Relaxed structures: CrNbO3

In CrNbO3, every Cr atom was replaced by Mn, Fe or Ni. Each began in the structure of CrNbO3, and the atoms and the lattice relaxed within its symmetry.

MnNbO3 (R-3c), spin-polarized, unstable to distortion according to a learned potential, relaxed in PBEsol (GPAW):
{"group": "R-3c", "cell": {"a": 5.273, "c": 14.206}, "sites": [["Mn", "6a", 0, 0, 0.25], ["Nb", "6b", 0, 0, 0], ["O", "18e", 0, 0.3818, 0.75]]}

FeNbO3 (R-3c), spin-polarized, unstable to distortion according to a learned potential, relaxed in PBEsol (GPAW):
{"group": "R-3c", "cell": {"a": 5.134, "c": 14.724}, "sites": [["Fe", "6a", 0, 0, 0.25], ["Nb", "6b", 0, 0, 0], ["O", "18e", 0, 0.3748, 0.75]]}

NiNbO3 (R-3c), spin-polarized, unstable to distortion according to a learned potential, relaxed in PBEsol (GPAW):
{"group": "R-3c", "cell": {"a": 5.074, "c": 14.592}, "sites": [["Nb", "6b", 0, 0, 0], ["Ni", "6a", 0, 0, 0.25], ["O", "18e", 0, 0.3734, 0.75]]}
